Relaxed structures: Y5ScRh3Pd3

In Y5ScRh3Pd3, every Rh atom was replaced by Ir or Pt. Each began in the structure of Y5ScRh3Pd3, and the atoms and the lattice relaxed within its symmetry.

Y5ScRh3Pd3 (Imm2), relaxed in r2SCAN+SOC:
{"group": "Imm2", "cell": {"a": 4.848, "b": 14.586, "c": 6.814}, "sites": [["Pd", "2a", 0, 0, 0.5112], ["Pd", "4d", 0, 0.3394, 0.4928], ["Rh", "2a", 0, 0, 0.9898], ["Rh", "4d", 0, 0.3384, 0.0066], ["Sc", "2b", 0, 0.5, 0.2498], ["Y", "2b", 0, 0.5, 0.7514], ["Y", "4d", 0, 0.1652, 0.7494], ["Y", "4d", 0, 0.167, 0.2501]]}

Y5ScIr3Pd3 (Imm2), relaxed in PBEsol:
{"group": "Imm2", "cell": {"a": 4.798, "b": 14.425, "c": 6.743}, "sites": [["Ir", "2a", 0, 0, 0.0097], ["Ir", "4d", 0, 0.3373, 0.9941], ["Pd", "2a", 0, 0, 0.4863], ["Pd", "4d", 0, 0.3398, 0.5082], ["Sc", "2b", 0, 0.5, 0.7506], ["Y", "2b", 0, 0.5, 0.249], ["Y", "4d", 0, 0.1663, 0.2502], ["Y", "4d", 0, 0.1663, 0.7496]]}

Y5ScIr3Pd3 (Imm2), relaxed in r2SCAN+SOC:
{"group": "Imm2", "cell": {"a": 4.842, "b": 14.553, "c": 6.809}, "sites": [["Ir", "2a", 0, 0, 0.0096], ["Ir", "4d", 0, 0.3373, 0.9941], ["Pd", "2a", 0, 0, 0.4864], ["Pd", "4d", 0, 0.3397, 0.5082], ["Sc", "2b", 0, 0.5, 0.7506], ["Y", "2b", 0, 0.5, 0.2491], ["Y", "4d", 0, 0.166, 0.2502], ["Y", "4d", 0, 0.1664, 0.7496]]}

Y5ScPt3Pd3 (Imm2), relaxed in PBEsol:
{"group": "Imm2", "cell": {"a": 4.828, "b": 14.514, "c": 6.877}, "sites": [["Pd", "2a", 0, 0, 0.5164], ["Pd", "4d", 0, 0.342, 0.4885], ["Pt", "2a", 0, 0, 0.9882], ["Pt", "4d", 0, 0.3402, 0.009], ["Sc", "2b", 0, 0.5, 0.2496], ["Y", "2b", 0, 0.5, 0.7501], ["Y", "4d", 0, 0.1661, 0.2502], ["Y", "4d", 0, 0.1669, 0.7501]]}

Y5ScPt3Pd3 (Imm2), relaxed in r2SCAN+SOC:
{"group": "Imm2", "cell": {"a": 4.873, "b": 14.638, "c": 6.938}, "sites": [["Pd", "2a", 0, 0, 0.5166], ["Pd", "4d", 0, 0.3421, 0.4877], ["Pt", "2a", 0, 0, 0.9889], ["Pt", "4d", 0, 0.3398, 0.0092], ["Sc", "2b", 0, 0.5, 0.2494], ["Y", "2b", 0, 0.5, 0.7501], ["Y", "4d", 0, 0.1663, 0.2503], ["Y", "4d", 0, 0.1667, 0.7503]]}
